Computed properties of CsReN2F2 (C2/c)

The starting structure is that of CsReO4 (I4_1/amd), with O replaced by equal parts of N and F in one ordered arrangement.

Structure relaxed by PBEsol in the program Quantum ESPRESSO. Also run on that structure: the hybrid PBE0@PBE (GPAW). Relaxed separately: the machine-learned potential PET-MAD-S 1.6.

Computing times, on virtual CPUs of a shared server
Method | k-points | One run
PBEsol (Quantum ESPRESSO) | 4×4×4 | 2 min on 6 CPUs
PBE0@PBE (GPAW) | 3×3×2 | not given
PET-MAD-S 1.6 | n/a | under 1 s on 1 CPU
One run is the wall time to compute the 12-atom cell from scratch, at fixed geometry with those k-points, plus any analysis of its bands, orbitals and charges, which differs between methods.

Spin-orbit coupling is left out of the properties listed below, though the crystal holds Re.

{"space_group": "C2/c (No. 15)", "abc_angstrom": [9.227, 7.949, 6.494], "angles": [90, 110.27, 90], "sites": [["N", "8f", 0.0005, 0.1682, 0.4646], ["F", "8f", 0.2872, 0.4692, 0.1456], ["Cs", "4e", 0, 0.5253, 0.25], ["Re", "4e", 0, 0.0377, 0.25]]}

Re has 2 F at 1.92 and 2 N at 1.74 Å.

Property | Method and value
Band gap (eV) | PBEsol gives 1.15, PBE0@PBE gives 2.70
Formation energy (eV/atom) | PBEsol gives −1.110, PET-MAD-S 1.6 gives −1.249
Volume per atom (Å³) | PBEsol gives 18.62, PET-MAD-S 1.6 gives 19.44
Bulk modulus (GPa) | PET-MAD-S 1.6 gives 29

In PBEsol the gap is direct; the valence edge is mainly N p.

At 0 K, PET-MAD-S 1.6 finds it unstable, with imaginary vibration at the zone centre (down to 90i cm⁻¹).